Relaxed structures: SiS2

Shear strain was applied to SiS2 between [010] and [100]. The strain is the decrease of the right angle between them, in hundredths of a radian. Only the atoms relaxed in the strained cells.

SiS2 (P21/c), relaxed in BLYP+D3 (SIESTA):
{"group": "P2_1/c", "cell": {"a": 6.278, "b": 7.76, "c": 5.995, "beta": 104.68}, "sites": [["S", "4e", 0.2287, 0.611, 0.5072], ["S", "4e", 0.2601, 0.1336, 0.4988], ["Si", "4e", 0.1286, 0.1365, 0.1246]]}

SiS2 (P21/c), +1.2% shear strain between [010] and [100], relaxed in HSE06+D3 (VASP):
{"group": "P-1", "cell": {"a": 5.863, "b": 6.399, "c": 7.884, "alpha": 89.31, "beta": 89.83, "gamma": 76.15}, "sites": [["S", "2i", 0.0125, 0.7803, 0.897], ["S", "2i", 0.0177, 0.2464, 0.644], ["S", "2i", 0.4827, 0.755, 0.1477], ["S", "2i", 0.4894, 0.2198, 0.3933], ["Si", "2i", 0.1119, 0.8814, 0.1365], ["Si", "2i", 0.3884, 0.1186, 0.6347]]}

SiS2 (P21/c), +1.2% shear strain between [010] and [100], relaxed in rev-vdW-DF2 (VASP):
{"group": "P-1", "cell": {"a": 5.845, "b": 6.149, "c": 7.78, "alpha": 89.31, "beta": 89.84, "gamma": 76.23}, "sites": [["S", "2i", 0.0034, 0.2574, 0.6357], ["S", "2i", 0.0119, 0.769, 0.8934], ["S", "2i", 0.49, 0.2311, 0.3899], ["S", "2i", 0.497, 0.7444, 0.139], ["Si", "2i", 0.1215, 0.8751, 0.1363], ["Si", "2i", 0.3788, 0.1249, 0.6346]]}

SiS2 (P21/c), +1.2% shear strain between [010] and [100], relaxed in r2SCAN+D3(BJ) (VASP):
{"group": "P-1", "cell": {"a": 5.838, "b": 6.186, "c": 7.779, "alpha": 89.31, "beta": 89.83, "gamma": 75.9}, "sites": [["S", "2i", 0.009, 0.2541, 0.6393], ["S", "2i", 0.0127, 0.7718, 0.8947], ["S", "2i", 0.4893, 0.2283, 0.3912], ["S", "2i", 0.4914, 0.7477, 0.1427], ["Si", "2i", 0.1178, 0.877, 0.1361], ["Si", "2i", 0.3825, 0.1231, 0.6344]]}

SiS2 (P21/c), +1.2% shear strain between [010] and [100], relaxed in BLYP+D3 (SIESTA):
{"group": "P-1", "cell": {"a": 5.995, "b": 6.279, "c": 7.761, "alpha": 89.31, "beta": 89.83, "gamma": 75.32}, "sites": [["S", "2i", 0.0014, 0.2606, 0.6319], ["S", "2i", 0.008, 0.7713, 0.8908], ["S", "2i", 0.4934, 0.2287, 0.3872], ["S", "2i", 0.499, 0.7406, 0.1354], ["Si", "2i", 0.1248, 0.8715, 0.1373], ["Si", "2i", 0.3756, 0.1285, 0.6357]]}

SiS2 (P21/c), +2.4% shear strain between [010] and [100], relaxed in HSE06+D3 (VASP):
{"group": "P-1", "cell": {"a": 5.863, "b": 6.4, "c": 7.884, "alpha": 88.62, "beta": 89.67, "gamma": 76.15}, "sites": [["S", "2i", 0.0136, 0.7802, 0.8988], ["S", "2i", 0.0179, 0.2471, 0.6421], ["S", "2i", 0.4829, 0.7558, 0.1496], ["S", "2i", 0.4903, 0.2199, 0.3915], ["Si", "2i", 0.112, 0.8815, 0.1374], ["Si", "2i", 0.3885, 0.1186, 0.6338]]}

SiS2 (P21/c), +2.4% shear strain between [010] and [100], relaxed in rev-vdW-DF2 (VASP):
{"group": "P-1", "cell": {"a": 5.845, "b": 6.15, "c": 7.781, "alpha": 88.62, "beta": 89.67, "gamma": 76.23}, "sites": [["S", "2i", 0.0036, 0.2581, 0.6339], ["S", "2i", 0.0131, 0.769, 0.8952], ["S", "2i", 0.4909, 0.2313, 0.3882], ["S", "2i", 0.4974, 0.7455, 0.1407], ["Si", "2i", 0.1217, 0.8752, 0.1371], ["Si", "2i", 0.3789, 0.1248, 0.6338]]}

SiS2 (P21/c), +2.4% shear strain between [010] and [100], relaxed in r2SCAN+D3(BJ) (VASP):
{"group": "P-1", "cell": {"a": 5.838, "b": 6.186, "c": 7.779, "alpha": 88.62, "beta": 89.67, "gamma": 75.9}, "sites": [["S", "2i", 0.0091, 0.2547, 0.6376], ["S", "2i", 0.0139, 0.7718, 0.8965], ["S", "2i", 0.4901, 0.2285, 0.3895], ["S", "2i", 0.4918, 0.7488, 0.1444], ["Si", "2i", 0.118, 0.8771, 0.1369], ["Si", "2i", 0.3825, 0.1229, 0.6336]]}

SiS2 (P21/c), +2.4% shear strain between [010] and [100], relaxed in BLYP+D3 (SIESTA):
{"group": "P-1", "cell": {"a": 5.995, "b": 6.279, "c": 7.762, "alpha": 88.62, "beta": 89.66, "gamma": 75.32}, "sites": [["S", "2i", 0.0016, 0.2611, 0.6301], ["S", "2i", 0.0088, 0.7712, 0.8927], ["S", "2i", 0.4941, 0.2288, 0.3854], ["S", "2i", 0.4993, 0.7412, 0.1372], ["Si", "2i", 0.125, 0.8716, 0.1382], ["Si", "2i", 0.3758, 0.1285, 0.6348]]}

SiS2 (P21/c), +3.6% shear strain between [010] and [100], relaxed in HSE06+D3 (VASP):
{"group": "P-1", "cell": {"a": 5.863, "b": 6.4, "c": 7.885, "alpha": 87.94, "beta": 89.5, "gamma": 76.15}, "sites": [["S", "2i", 0.0146, 0.7801, 0.9007], ["S", "2i", 0.0181, 0.2477, 0.6402], ["S", "2i", 0.4832, 0.7567, 0.1513], ["S", "2i", 0.4912, 0.22, 0.3897], ["Si", "2i", 0.1122, 0.8816, 0.1383], ["Si", "2i", 0.3886, 0.1186, 0.6329]]}

SiS2 (P21/c), +3.6% shear strain between [010] and [100], relaxed in rev-vdW-DF2 (VASP):
{"group": "P-1", "cell": {"a": 5.845, "b": 6.15, "c": 7.781, "alpha": 87.94, "beta": 89.51, "gamma": 76.23}, "sites": [["S", "2i", 0.0037, 0.2586, 0.6322], ["S", "2i", 0.0142, 0.7689, 0.897], ["S", "2i", 0.4917, 0.2315, 0.3865], ["S", "2i", 0.4977, 0.7466, 0.1423], ["Si", "2i", 0.1219, 0.8754, 0.1379], ["Si", "2i", 0.3789, 0.1246, 0.633]]}

SiS2 (P21/c), +3.6% shear strain between [010] and [100], relaxed in r2SCAN+D3(BJ) (VASP):
{"group": "P-1", "cell": {"a": 5.838, "b": 6.187, "c": 7.78, "alpha": 87.94, "beta": 89.5, "gamma": 75.89}, "sites": [["S", "2i", 0.0092, 0.2553, 0.6358], ["S", "2i", 0.015, 0.7717, 0.8984], ["S", "2i", 0.4909, 0.2287, 0.3878], ["S", "2i", 0.4921, 0.7499, 0.146], ["Si", "2i", 0.1182, 0.8772, 0.1377], ["Si", "2i", 0.3826, 0.1228, 0.6327]]}

SiS2 (P21/c), +3.6% shear strain between [010] and [100], relaxed in BLYP+D3 (SIESTA):
{"group": "P-1", "cell": {"a": 5.995, "b": 6.28, "c": 7.762, "alpha": 87.94, "beta": 89.49, "gamma": 75.32}, "sites": [["S", "2i", 0.0018, 0.2612, 0.6282], ["S", "2i", 0.0097, 0.7711, 0.8947], ["S", "2i", 0.4945, 0.229, 0.3836], ["S", "2i", 0.4997, 0.742, 0.1389], ["Si", "2i", 0.1253, 0.8718, 0.139], ["Si", "2i", 0.3759, 0.1284, 0.634]]}
